Relaxed structures: BaSrHf2O6

The Sr and Ba atoms of BaSrHf2O6 were arranged in different patterns on the sites that they share. All patterns used one cell of 20 atoms with 4 of these sites, and the atoms and the lattice relaxed.

BaSrHf2O6 (P4/mmm), P4/mmm order with 33% unlike pairs, relaxed in r2SCAN (VASP):
{"group": "P4/mmm", "cell": {"a": 4.134, "c": 8.268}, "sites": [["Ba", "1a", 0, 0, 0], ["Hf", "2h", 0.5, 0.5, 0.2533], ["O", "1c", 0.5, 0.5, 0], ["O", "1d", 0.5, 0.5, 0.5], ["O", "4i", 0, 0.5, 0.2564], ["Sr", "1b", 0, 0, 0.5]]}

BaSrHf2O6 (P4/mmm), P4/mmm order with 33% unlike pairs, relaxed in LDA (VASP):
{"group": "P4/mmm", "cell": {"a": 4.09, "c": 8.179}, "sites": [["Ba", "1a", 0, 0, 0], ["Hf", "2h", 0.5, 0.5, 0.2529], ["O", "1c", 0.5, 0.5, 0], ["O", "1d", 0.5, 0.5, 0.5], ["O", "4i", 0, 0.5, 0.256], ["Sr", "1b", 0, 0, 0.5]]}

BaSrHf2O6 (Fm-3m), relaxed in r2SCAN (VASP):
{"group": "Fm-3m", "cell": {"a": 8.271}, "sites": [["Ba", "4a", 0, 0, 0], ["Hf", "8c", 0.25, 0.25, 0.25], ["O", "24d", 0, 0.25, 0.25], ["Sr", "4b", 0, 0, 0.5]]}

BaSrHf2O6 (P4/mmm), P4/mmm order with 67% unlike pairs, relaxed in r2SCAN (VASP):
{"group": "P4/mmm", "cell": {"a": 5.848, "c": 4.133}, "sites": [["Ba", "1c", 0.5, 0.5, 0], ["Hf", "2e", 0, 0.5, 0.5], ["O", "2f", 0, 0.5, 0], ["O", "4k", 0.2471, 0.2471, 0.5], ["Sr", "1a", 0, 0, 0]]}

BaSrHf2O6 (P4/mmm), P4/mmm order with 67% unlike pairs, relaxed in LDA (VASP):
{"group": "P4/mmm", "cell": {"a": 5.786, "c": 4.089}, "sites": [["Ba", "1c", 0.5, 0.5, 0], ["Hf", "2e", 0, 0.5, 0.5], ["O", "2f", 0, 0.5, 0], ["O", "4k", 0.2472, 0.2472, 0.5], ["Sr", "1a", 0, 0, 0]]}
